Magnetic moments of Ba2Co4Ge5 (Cmcm)

The starting structure is that of Ba2Ir4Ge5 (Cmcm), with Ir replaced by Co.

VASP relaxed the atoms and the lattice in PBE, with PBE PAW potentials (Co, Ge_d, Ba_sv_GW), a 520 eV cutoff, Gaussian smearing of 0.1 eV and 5×5×3 k-points along the computed cell's own vectors. The spins are collinear and spin–orbit coupling is left out, so no moment has an orbital part. An atom's moment is the part within a sphere round it, so the atoms' moments needn't add up to the cell's.

Computing times, on virtual CPUs of a shared Intel Xeon server
Method | k-points | Work | Runs | Total CPU time
PBE (VASP) | 5×5×3 | 1 cell of 22 atoms, relaxed | 4 | 7.7 h
A total includes any relaxation, mostly from another method's geometry, and further runs for band edges, spin states, other properties or references, whose cells and meshes can differ.

The PBE formation energy is against the pure elements, each relaxed by the same method, and has no fitted corrections. In a test on known compounds, such values lay typically 0.05 eV per atom from measured enthalpies, and over 0.18 in one case of ten. It doesn't show whether the crystal is stable against other compounds.

The crystal is orthorhombic (Cmcm). Its 22-atom cell in extended XYZ format, in Å:
22
Lattice="5.4602 -3.2955 0 5.4602 3.2955 0 0 0 11.2426" pbc="T T T"
Co 6.724 -0.954 2.811
Co 6.724 0.954 8.432
Co 4.196 0.954 8.432
Co 4.196 -0.954 2.811
Co 5.46 1.202 4.028
Co 5.46 -1.202 7.214
Co 5.46 1.202 1.593
Co 5.46 -1.202 9.65
Ge 3.356 1.305 2.811
Ge 3.356 -1.305 8.432
Ge 7.564 -1.305 8.432
Ge 7.564 1.305 2.811
Ge 5.46 -1.042 4.827
Ge 5.46 1.042 6.416
Ge 5.46 -1.042 0.794
Ge 5.46 1.042 10.448
Ge 5.46 -3.165 2.811
Ge 5.46 3.165 8.432
Ba 2.208 0 5.621
Ba 2.208 0 0
Ba 8.712 0 5.621
Ba 8.712 0 0

Spin moments in μB, in the same order of atoms:
PBE: 0.00 0.00 0.00 0.00 0.00 0.00 0.00 0.00 0.00 0.00 0.00 0.00 0.00 0.00 0.00 0.00 0.00 0.00 0.00 0.00 0.00 0.00

Property | Method and value
Net spin moment of the 22-atom cell | PBE gives 0.00 μB
Formation energy | PBE gives −0.390 eV/atom
Volume | PBE gives 18.39 Å³ per atom

In PBE the state given has no atom with a moment of 0.1 μB or more, and no gap or one of under 0.1 eV. Its spins started with sizes of 2.5 μB on Co. The crystal was first relaxed from a start with parallel spins, and two other patterns of signs were then tried at that geometry. Both ended with much the same moments as the first. An order that wasn't tried may lie lower. The relaxation kept the symmetry of the atoms and their starting spins. Any distortions of under 0.02 Å were then averaged out.